Relaxed structures: SrPb

In SrPb, every Pb atom was replaced by Si, Pd or Bi. Each began in the structure of SrPb, and the atoms and the lattice relaxed within its symmetry.

SrPb (Cmcm), relaxed in r2SCAN (VASP):
{"group": "Cmcm", "cell": {"a": 5.115, "b": 12.223, "c": 4.68}, "sites": [["Pb", "4c", 0, 0.4158, 0.75], ["Sr", "4c", 0, 0.1322, 0.75]]}

SrPd (Cmcm), relaxed in r2SCAN (VASP):
{"group": "Cmcm", "cell": {"a": 4.248, "b": 11.337, "c": 4.527}, "sites": [["Pd", "4c", 0, 0.4294, 0.25], ["Sr", "4c", 0, 0.1392, 0.25]]}

SrBi (Cmcm), unstable to distortion according to a learned potential, relaxed in r2SCAN (VASP):
{"group": "Cmcm", "cell": {"a": 4.836, "b": 12.772, "c": 4.825}, "sites": [["Bi", "4c", 0, 0.4006, 0.75], ["Sr", "4c", 0, 0.1283, 0.75]]}

SrBi (Cmcm), unstable to distortion according to a learned potential, relaxed in PBE (VASP):
{"group": "Cmcm", "cell": {"a": 4.872, "b": 12.829, "c": 4.841}, "sites": [["Bi", "4c", 0, 0.4024, 0.75], ["Sr", "4c", 0, 0.1292, 0.75]]}

SrPd (Cmcm), held on the lattice of SrPb, relaxed in r2SCAN (VASP):
{"group": "Cmcm", "cell": {"a": 5.115, "b": 12.224, "c": 4.679}, "sites": [["Pd", "4c", 0, 0.4514, 0.75], ["Sr", "4c", 0, 0.1322, 0.75]]}

SrPd (Cmcm), held on the lattice of SrPb, relaxed in PBE (VASP):
{"group": "Cmcm", "cell": {"a": 5.124, "b": 12.408, "c": 4.713}, "sites": [["Pd", "4c", 0, 0.4501, 0.75], ["Sr", "4c", 0, 0.1306, 0.75]]}
